Relaxed structures: VNi

In VNi, every Ni atom was replaced by Fe, Co or Pt. Each began in the structure of VNi, and the atoms and the lattice relaxed within its symmetry.

VFe (P21/m), spin-polarized, not the ground state, relaxed in r2SCAN (doubtful):
{"group": "P2_1/m", "cell": {"a": 2.534, "b": 4.137, "c": 4.783, "beta": 99.72}, "sites": [["Fe", "2e", 0.3791, 0.75, 0.1304], ["V", "2e", 0.1286, 0.25, 0.3634]]}

VFe (P21/m), spin-polarized, not the ground state, relaxed in PBEsol:
{"group": "P2_1/m", "cell": {"a": 2.477, "b": 4.04, "c": 4.663, "beta": 99.82}, "sites": [["Fe", "2e", 0.3701, 0.75, 0.1414], ["V", "2e", 0.1227, 0.25, 0.3543]]}

VCo (P21/m), relaxed in r2SCAN:
{"group": "P2_1/m", "cell": {"a": 2.552, "b": 4.135, "c": 4.382, "beta": 96.69}, "sites": [["Co", "2e", 0.4864, 0.25, 0.8228], ["V", "2e", 0.1015, 0.25, 0.3128]]}

VCo (P21/m), relaxed in PBEsol:
{"group": "P2_1/m", "cell": {"a": 2.536, "b": 4.102, "c": 4.378, "beta": 95.91}, "sites": [["Co", "2e", 0.494, 0.25, 0.8245], ["V", "2e", 0.0995, 0.25, 0.3164]]}

VCo (P21/m), relaxed in HSE06:
{"group": "P2_1/m", "cell": {"a": 2.533, "b": 4.132, "c": 4.368, "beta": 98.29}, "sites": [["Co", "2e", 0.4667, 0.25, 0.8201], ["V", "2e", 0.1061, 0.25, 0.3096]]}

VPt (P21/m), relaxed in r2SCAN:
{"group": "P2_1/m", "cell": {"a": 2.681, "b": 4.377, "c": 4.778, "beta": 90.0}, "sites": [["Pt", "2e", 0.4998, 0.25, 0.8196], ["V", "2e", 0.0002, 0.25, 0.3298]]}

VPt (started in P21/m), relaxed in PBEsol (doubtful: it relaxed to a cell whose proportions differ from the given one's by over 8%):
{"group": "Pmma", "cell": {"a": 4.352, "b": 2.669, "c": 4.747}, "sites": [["Pt", "2f", 0.25, 0.5, 0.1798], ["V", "2e", 0.25, 0, 0.67]]}

VPt (P21/m), relaxed in HSE06:
{"group": "P2_1/m", "cell": {"a": 2.66, "b": 4.358, "c": 4.765, "beta": 90.01}, "sites": [["Pt", "2e", 0.4998, 0.25, 0.1801], ["V", "2e", 0.0001, 0.25, 0.6692]]}

VPt (P21/m), held on the lattice of VNi, relaxed in r2SCAN:
{"group": "P2_1/m", "cell": {"a": 2.479, "b": 4.148, "c": 4.535, "beta": 93.23}, "sites": [["Pt", "2e", 0.4838, 0.75, 0.1761], ["V", "2e", 0.0104, 0.25, 0.3348]]}

VPt (P21/m), held on the lattice of VNi, relaxed in PBEsol:
{"group": "P2_1/m", "cell": {"a": 2.473, "b": 4.123, "c": 4.509, "beta": 92.9}, "sites": [["Pt", "2e", 0.4859, 0.75, 0.176], ["V", "2e", 0.0079, 0.25, 0.3349]]}

VPt (P21/m), held on the lattice of VNi, relaxed in HSE06:
{"group": "P2_1/m", "cell": {"a": 2.446, "b": 4.134, "c": 4.564, "beta": 92.8}, "sites": [["Pt", "2e", 0.4838, 0.75, 0.174], ["V", "2e", 0.0122, 0.25, 0.3375]]}
